Relaxed structures: Hf2O

In Hf2O, one O atom in 8 was replaced by N, Cl or Se. All runs used one cell of 24 atoms, in which the atoms and the lattice relaxed.

Hf2O (Pnnm), relaxed in r2SCAN:
{"group": "Pnnm", "cell": {"a": 5.074, "b": 5.701, "c": 3.16}, "sites": [["Hf", "4g", 0.2363, 0.6598, 0], ["O", "2a", 0, 0, 0]]}

Hf2O (Pnnm), relaxed in PBEsol:
{"group": "Pnnm", "cell": {"a": 5.042, "b": 5.655, "c": 3.145}, "sites": [["Hf", "4g", 0.2368, 0.6598, 0], ["O", "2a", 0, 0, 0]]}

Hf2O (Pnnm), relaxed in r2SCAN+D3(BJ):
{"group": "Pnnm", "cell": {"a": 5.057, "b": 5.681, "c": 3.149}, "sites": [["Hf", "4g", 0.2361, 0.6599, 0], ["O", "2a", 0, 0, 0]]}

Hf2O (Pnnm), relaxed in HSE06:
{"group": "Pnnm", "cell": {"a": 5.085, "b": 5.71, "c": 3.162}, "sites": [["Hf", "4g", 0.2373, 0.6592, 0], ["O", "2a", 0, 0, 0]]}

Hf2O (Pnnm), relaxed in HSEsol:
{"group": "Pnnm", "cell": {"a": 5.043, "b": 5.657, "c": 3.138}, "sites": [["Hf", "4g", 0.2376, 0.6592, 0], ["O", "2a", 0, 0, 0]]}

N substituting for O in Hf2O (Pnnm), 1 in 8, relaxed in r2SCAN:
{"group": "C2/m", "cell": {"a": 10.154, "b": 12.658, "c": 7.625, "beta": 131.67}, "sites": [["Hf", "4i", 0.2112, 0, 0.6606], ["Hf", "4i", 0.214, 0.5, 0.665], ["Hf", "8j", 0.0496, 0.3752, 0.8386], ["Hf", "8j", 0.0506, 0.1236, 0.8431], ["Hf", "8j", 0.2114, 0.2493, 0.6604], ["N", "2a", 0, 0, 0], ["O", "2b", 0, 0.5, 0], ["O", "4g", 0, 0.2502, 0], ["O", "4h", 0, 0.1251, 0.5], ["O", "4h", 0, 0.3741, 0.5]]}

N substituting for O in Hf2O (Pnnm), 1 in 8, relaxed in PBEsol:
{"group": "C2/m", "cell": {"a": 10.09, "b": 12.595, "c": 7.568, "beta": 131.74}, "sites": [["Hf", "4i", 0.2109, 0, 0.6604], ["Hf", "4i", 0.2137, 0.5, 0.6648], ["Hf", "8j", 0.0496, 0.3752, 0.8388], ["Hf", "8j", 0.0505, 0.1236, 0.843], ["Hf", "8j", 0.2112, 0.2493, 0.6604], ["N", "2a", 0, 0, 0], ["O", "2b", 0, 0.5, 0], ["O", "4g", 0, 0.2501, 0], ["O", "4h", 0, 0.1251, 0.5], ["O", "4h", 0, 0.3744, 0.5]]}

N substituting for O in Hf2O (Pnnm), 1 in 8, relaxed in r2SCAN+D3(BJ):
{"group": "C2/m", "cell": {"a": 10.118, "b": 12.617, "c": 7.597, "beta": 131.68}, "sites": [["Hf", "4i", 0.2114, 0, 0.6607], ["Hf", "4i", 0.2141, 0.5, 0.6649], ["Hf", "8j", 0.0497, 0.3752, 0.8386], ["Hf", "8j", 0.0507, 0.1237, 0.8429], ["Hf", "8j", 0.2116, 0.2493, 0.6605], ["N", "2a", 0, 0, 0], ["O", "2b", 0, 0.5, 0], ["O", "4g", 0, 0.2502, 0], ["O", "4h", 0, 0.1251, 0.5], ["O", "4h", 0, 0.3741, 0.5]]}

N substituting for O in Hf2O (Pnnm), 1 in 8, relaxed in HSE06:
{"group": "C2/m", "cell": {"a": 10.174, "b": 12.664, "c": 7.64, "beta": 131.7}, "sites": [["Hf", "4i", 0.2106, 0, 0.6599], ["Hf", "4i", 0.2137, 0.5, 0.6645], ["Hf", "8j", 0.0494, 0.3752, 0.8393], ["Hf", "8j", 0.0504, 0.1236, 0.8438], ["Hf", "8j", 0.2109, 0.2493, 0.6597], ["N", "2a", 0, 0, 0], ["O", "2b", 0, 0.5, 0], ["O", "4g", 0, 0.2502, 0], ["O", "4h", 0, 0.1251, 0.5], ["O", "4h", 0, 0.3741, 0.5]]}

Cl substituting for O in Hf2O (Pnnm), 1 in 8, relaxed in r2SCAN:
{"group": "C2/m", "cell": {"a": 10.264, "b": 12.729, "c": 7.727, "beta": 131.58}, "sites": [["Cl", "2a", 0, 0, 0], ["Hf", "4i", 0.0521, 0.5, 0.3403], ["Hf", "4i", 0.0559, 0, 0.3604], ["Hf", "8j", 0.054, 0.249, 0.3419], ["Hf", "8j", 0.2119, 0.376, 0.1586], ["Hf", "8j", 0.2247, 0.1342, 0.1655], ["O", "2b", 0, 0.5, 0], ["O", "4g", 0, 0.2505, 0], ["O", "4h", 0, 0.1279, 0.5], ["O", "4h", 0, 0.3736, 0.5]]}

Cl substituting for O in Hf2O (Pnnm), 1 in 8, relaxed in PBEsol:
{"group": "C2/m", "cell": {"a": 10.2, "b": 12.666, "c": 7.666, "beta": 131.66}, "sites": [["Cl", "2a", 0, 0, 0], ["Hf", "4i", 0.0521, 0.5, 0.3406], ["Hf", "4i", 0.0556, 0, 0.3603], ["Hf", "8j", 0.0536, 0.2491, 0.3417], ["Hf", "8j", 0.2113, 0.3761, 0.1587], ["Hf", "8j", 0.2234, 0.1341, 0.165], ["O", "2b", 0, 0.5, 0], ["O", "4g", 0, 0.251, 0], ["O", "4h", 0, 0.1283, 0.5], ["O", "4h", 0, 0.374, 0.5]]}

Cl substituting for O in Hf2O (Pnnm), 1 in 8, relaxed in r2SCAN+D3(BJ):
{"group": "C2/m", "cell": {"a": 10.23, "b": 12.682, "c": 7.7, "beta": 131.59}, "sites": [["Cl", "2a", 0, 0, 0], ["Hf", "4i", 0.0522, 0.5, 0.3403], ["Hf", "4i", 0.0559, 0, 0.3602], ["Hf", "8j", 0.0541, 0.249, 0.3418], ["Hf", "8j", 0.212, 0.376, 0.1587], ["Hf", "8j", 0.2246, 0.1341, 0.1654], ["O", "2b", 0, 0.5, 0], ["O", "4g", 0, 0.2505, 0], ["O", "4h", 0, 0.1279, 0.5], ["O", "4h", 0, 0.3738, 0.5]]}

Cl substituting for O in Hf2O (Pnnm), 1 in 8, relaxed in HSE06:
{"group": "C2/m", "cell": {"a": 10.282, "b": 12.743, "c": 7.74, "beta": 131.61}, "sites": [["Cl", "2a", 0, 0, 0], ["Hf", "4i", 0.1949, 0.5, 0.6398], ["Hf", "4i", 0.2108, 0, 0.6591], ["Hf", "8j", 0.0532, 0.376, 0.8416], ["Hf", "8j", 0.0592, 0.134, 0.8348], ["Hf", "8j", 0.2111, 0.2512, 0.6575], ["O", "2b", 0, 0.5, 0], ["O", "4g", 0, 0.2505, 0], ["O", "4h", 0, 0.1266, 0.5], ["O", "4h", 0, 0.3723, 0.5]]}

Se substituting for O in Hf2O (Pnnm), 1 in 8, relaxed in r2SCAN:
{"group": "C2/m", "cell": {"a": 10.342, "b": 12.811, "c": 7.764, "beta": 131.69}, "sites": [["Hf", "4i", 0.0505, 0.5, 0.3405], ["Hf", "4i", 0.0523, 0, 0.3644], ["Hf", "8j", 0.0542, 0.2489, 0.3414], ["Hf", "8j", 0.21, 0.3769, 0.1588], ["Hf", "8j", 0.2281, 0.1371, 0.1659], ["O", "2b", 0, 0.5, 0], ["O", "4g", 0, 0.2512, 0], ["O", "4h", 0, 0.1291, 0.5], ["O", "4h", 0, 0.3708, 0.5], ["Se", "2a", 0, 0, 0]]}

Se substituting for O in Hf2O (Pnnm), 1 in 8, relaxed in PBEsol:
{"group": "C2/m", "cell": {"a": 10.277, "b": 12.744, "c": 7.705, "beta": 131.74}, "sites": [["Hf", "4i", 0.0508, 0.5, 0.3414], ["Hf", "4i", 0.053, 0, 0.3655], ["Hf", "8j", 0.0539, 0.2488, 0.3411], ["Hf", "8j", 0.2096, 0.3771, 0.1585], ["Hf", "8j", 0.2277, 0.1375, 0.1661], ["O", "2b", 0, 0.5, 0], ["O", "4g", 0, 0.2512, 0], ["O", "4h", 0, 0.1293, 0.5], ["O", "4h", 0, 0.371, 0.5], ["Se", "2a", 0, 0, 0]]}

Se substituting for O in Hf2O (Pnnm), 1 in 8, relaxed in r2SCAN+D3(BJ):
{"group": "C2/m", "cell": {"a": 10.306, "b": 12.761, "c": 7.735, "beta": 131.69}, "sites": [["Hf", "4i", 0.0507, 0.5, 0.3406], ["Hf", "4i", 0.0527, 0, 0.3647], ["Hf", "8j", 0.0544, 0.2489, 0.3413], ["Hf", "8j", 0.2102, 0.3769, 0.1589], ["Hf", "8j", 0.2282, 0.1371, 0.1659], ["O", "2b", 0, 0.5, 0], ["O", "4g", 0, 0.2512, 0], ["O", "4h", 0, 0.1293, 0.5], ["O", "4h", 0, 0.371, 0.5], ["Se", "2a", 0, 0, 0]]}

Se substituting for O in Hf2O (Pnnm), 1 in 8, relaxed in HSE06:
{"group": "C2/m", "cell": {"a": 10.366, "b": 12.82, "c": 7.775, "beta": 131.74}, "sites": [["Hf", "4i", 0.0496, 0.5, 0.3412], ["Hf", "4i", 0.0511, 0, 0.3636], ["Hf", "8j", 0.0539, 0.2486, 0.3418], ["Hf", "8j", 0.2095, 0.3768, 0.1583], ["Hf", "8j", 0.2279, 0.1367, 0.1658], ["O", "2b", 0, 0.5, 0], ["O", "4g", 0, 0.251, 0], ["O", "4h", 0, 0.129, 0.5], ["O", "4h", 0, 0.37, 0.5], ["Se", "2a", 0, 0, 0]]}

Se substituting for O in Hf2O (Pnnm), 1 in 8, relaxed in HSEsol:
{"group": "C2/m", "cell": {"a": 10.279, "b": 12.72, "c": 7.706, "beta": 131.75}, "sites": [["Hf", "4i", 0.0497, 0.5, 0.3416], ["Hf", "4i", 0.0512, 0, 0.3641], ["Hf", "8j", 0.0537, 0.2486, 0.3417], ["Hf", "8j", 0.2093, 0.3769, 0.1585], ["Hf", "8j", 0.2274, 0.1371, 0.1656], ["O", "2b", 0, 0.5, 0], ["O", "4g", 0, 0.2512, 0], ["O", "4h", 0, 0.1293, 0.5], ["O", "4h", 0, 0.3704, 0.5], ["Se", "2a", 0, 0, 0]]}
